Crystal record: CuZnO2 (P21/m)

This crystal was built from SnZnO2 (P21/m; itself made from SnO by substitution) by replacing Sn by Cu.

The DFT code relaxed the cell in rVV10, with the DFT code's soft PAW datasets, plane waves to 420 eV, Gaussian smearing of 0.1 eV.

Computing times, on virtual CPUs of a shared Intel Xeon (Granite Rapids) server
Method | k-points | One run
rVV10 | 5×10×7 | 73 s on 1 CPU
HSE06 | 3×6×4 | 2.2 min on 2 CPUs
One run is the wall time to compute the 8-atom cell from scratch, at fixed geometry with those k-points, plus any analysis of its bands, orbitals and charges, which differs between methods.

An atom moved by 0.9 Å as the cell relaxed, so its bonds may not be those that it was built with. The cell's proportions changed by 67% as it relaxed. The density of states is a broadened average over interpolated bands, and can be 20% or more from the value at the Fermi level itself. The geometry comes from the rVV10 functional, which tends to make lattice constants too large, by up to about 3%.

{"space_group": "P21/m (No. 11)", "abc_angstrom": [3.536, 4.029, 6.513], "angles": [90, 94.36, 90], "sites": [["O", "2e", 0.409, 0.25, 0.6378], ["O", "2e", 0.9596, 0.25, 0.1497], ["Zn", "2e", 0.1108, 0.75, 0.1622], ["Cu", "2e", 0.6354, 0.25, 0.3695]]}

Property | rVV10
Formation energy (eV/atom) | −1.021
Volume per atom (Å³) | 11.56
Density of states at E_F (states/eV per atom) | 0.23

It has no band gap in rVV10, and the states at the Fermi level are mainly Cu d and O p.